Relaxed structures: Na2SO4

A uniaxial stress strained Na2SO4 along [100]. Positive strain is tensile. The atoms and the rest of the lattice relaxed, so that the only stress is the imposed one.

Na2SO4 (Fddd), +1% uniaxial strain along [100], relaxed in LDA (GPAW):
{"group": "Fddd", "origin": 2, "cell": {"a": 5.82, "b": 9.521, "c": 12.059}, "sites": [["Na", "16f", 0.125, 0.3088, 0.125], ["O", "32h", 0.0222, 0.2828, 0.9443], ["S", "8b", 0.125, 0.125, 0.625]]}

Na2SO4 (Fddd), +2% uniaxial strain along [100], relaxed in LDA (GPAW):
{"group": "Fddd", "origin": 2, "cell": {"a": 5.878, "b": 9.493, "c": 12.033}, "sites": [["Na", "16f", 0.125, 0.3085, 0.125], ["O", "32h", 0.021, 0.2825, 0.9443], ["S", "8b", 0.125, 0.125, 0.625]]}

Na2SO4 (Fddd), +3% uniaxial strain along [100], relaxed in LDA (GPAW):
{"group": "Fddd", "origin": 2, "cell": {"a": 5.935, "b": 9.468, "c": 12.005}, "sites": [["Na", "16f", 0.125, 0.3084, 0.125], ["O", "32h", 0.0198, 0.2823, 0.9444], ["S", "8b", 0.125, 0.125, 0.625]]}

Na2SO4 (Fddd), +3% uniaxial strain along [100], other dimensions held, relaxed in LDA (GPAW):
{"group": "Fddd", "origin": 2, "cell": {"a": 5.935, "b": 9.553, "c": 12.085}, "sites": [["Na", "16f", 0.125, 0.3093, 0.125], ["O", "32h", 0.0198, 0.2831, 0.9441], ["S", "8b", 0.125, 0.125, 0.625]]}
